Crystal record: Am4As3P (Pm-3m)

This crystal was derived from AmP (Fm-3m) by replacing 75% of the P by As in an ordered pattern.

How was it computed?
The DFT code relaxed the cell in PBEsol, with the DFT code's soft PAW datasets, plane waves to 420 eV, Gaussian smearing of 0.1 eV. That geometry also served for the hybrid HSE06.

Computing times, on virtual CPUs of a shared Intel Xeon server
Method | k-points | One run
PBEsol | 7×7×7 | 75 s on 6 CPUs
HSE06 | 6×6×6 | 18 min on 16 CPUs
One run is the wall time to compute the 8-atom cell from scratch, at fixed geometry with those k-points, plus any analysis of its bands, orbitals and charges, which differs between methods.

The formation energy's elemental references include fcc Am and orthorhombic P. Spin-orbit coupling leaves real trivalent Am with no net moment, so Am's spin moment doesn't compare with a measured moment. Several 5f metals to which DFT gives moments, such as δ-Pu and UAl2, really have no magnetic order. Spin-orbit coupling is left out of the properties listed below, though it is strong in a 5f shell. PBEsol: Without a Hubbard U, the 5f levels lie too near the Fermi level, and PBEsol's volumes for magnetic 5f compounds are typically 4 to 5% below the measured ones. HSE06: A partly filled 5f shell can settle in one of several states, which need not be the lowest, nor the same in every cell. HSE06 tends to make a metal's bands too wide and its moments too large, so a GGA is often nearer to measurement. Bulk Am4As3P was computed with parallel spins. At its relaxed geometry under PBEsol, the lower of two antiparallel starts ends about 55 meV per magnetic atom higher, and no other order was tried.

Where are the atoms?
Cubic, Pm-3m (No. 221), with a = 5.769 Å
As 3c (0, 1/2, 1/2)
P 1a (0, 0, 0)
Am 3d (0, 0, 1/2), 1b (1/2, 1/2, 1/2)

What does the calculation predict?
Property | Method and value
Formation energy (eV/atom) | PBEsol gives −1.191
Spin moment per atom (μB) | PBEsol gives 3.00, HSE06 gives 3.00
Volume per atom (Å³) | PBEsol gives 24.00
Bulk modulus (GPa) | PBEsol gives 77

It has no band gap in PBEsol, and the states at the Fermi level are mainly Am f. It has none in HSE06 either.

What is known of its stability?
Its PBEsol energy of mixing from AmP and AmAs in the Fm-3m structure is +10 meV/atom.